Relaxed structures: Na3LiH4Se4

In Na3LiH4Se4, every Se atom was replaced by S or Te. Each began in the structure of Na3LiH4Se4, and the atoms and the lattice relaxed within its symmetry.

Na3LiH4Se4 (P1), relaxed in PBEsol:
12
Lattice="0.0037 6.1174 -0.0052 0.6487 0.0039 6.0621 6.9303 -3.0486 -2.908" pbc="T T T"
Se 5.138 1.656 -1.471
H 1.429 3.444 -0.42
H 4.843 2.571 -0.338
Na 3.647 -0.284 0.033
Na 7.18 0.24 0.085
Na 0.106 0.271 0.052
Se 5.527 -1.565 1.737
Se 2.187 1.564 1.691
H 5.228 -0.493 2.721
H 1.875 0.595 2.774
Li 3.965 2.929 3.12
Se 2.357 4.443 4.574

Na3LiH4Se4 (P1), relaxed in r2SCAN:
12
Lattice="-0.0243 6.2002 -0.0028 0.5667 0.0037 6.1841 6.9556 -3.1227 -3.0629" pbc="T T T"
Se 5.114 1.656 -1.539
H 1.438 3.487 -0.494
H 4.892 2.607 -0.441
Na 3.607 -0.233 0.031
Na 0.073 0.204 0.04
Na 7.142 0.162 -0.002
Se 5.473 -1.598 1.712
Se 2.103 1.565 1.716
H 5.242 -0.535 2.699
H 1.832 0.587 2.78
Li 3.874 2.983 3.149
Se 2.263 4.503 4.657

Na3LiH4S4 (P1), relaxed in r2SCAN:
12
Lattice="0.0417 5.9136 -0.0062 0.3789 -0.0059 5.899 6.767 -2.8993 -3.1282" pbc="T T T"
Na 6.76 -2.808 -3.072
S 4.956 1.673 -1.593
H 4.824 2.576 -0.603
H 1.682 3.353 -0.529
Na 3.414 -0.057 -0.126
Na 6.828 0.113 -0.145
S 5.12 -1.446 1.519
S 1.932 1.493 1.607
H 4.989 -0.46 2.426
H 1.918 0.529 2.546
Li 3.624 2.94 2.874
S 2.066 4.282 4.402

Na3LiH4S4 (P1), held on the lattice of Na3LiH4Se4, relaxed in PBEsol:
12
Lattice="0.004 6.1199 -0.0057 0.6487 0.0035 6.0592 6.9305 -3.0493 -2.9064" pbc="T T T"
S 5.121 1.654 -1.432
H 1.553 3.508 -0.482
H 4.891 2.54 -0.426
Na 0.017 0.187 0.046
Na 3.611 -0.201 0.076
Na 7.191 0.192 0.154
S 2.12 1.567 1.719
S 5.474 -1.549 1.771
H 5.253 -0.579 2.701
H 1.939 0.639 2.697
Li 3.934 2.976 3.123
S 2.378 4.445 4.603

Na3LiH4S4 (P1), held on the lattice of Na3LiH4Se4, relaxed in r2SCAN:
12
Lattice="-0.014 6.2063 -0.004 0.5628 0.0034 6.1781 6.9539 -3.1136 -3.0641" pbc="T T T"
Na 6.942 -2.973 -3.016
S 5.105 1.666 -1.504
H 4.934 2.569 -0.521
H 1.573 3.568 -0.542
Na 3.574 -0.16 0.05
Na 7.152 0.129 0.06
S 5.415 -1.577 1.741
S 2.051 1.569 1.737
H 5.255 -0.612 2.667
H 1.913 0.639 2.701
Li 3.844 3.035 3.145
S 2.275 4.509 4.68
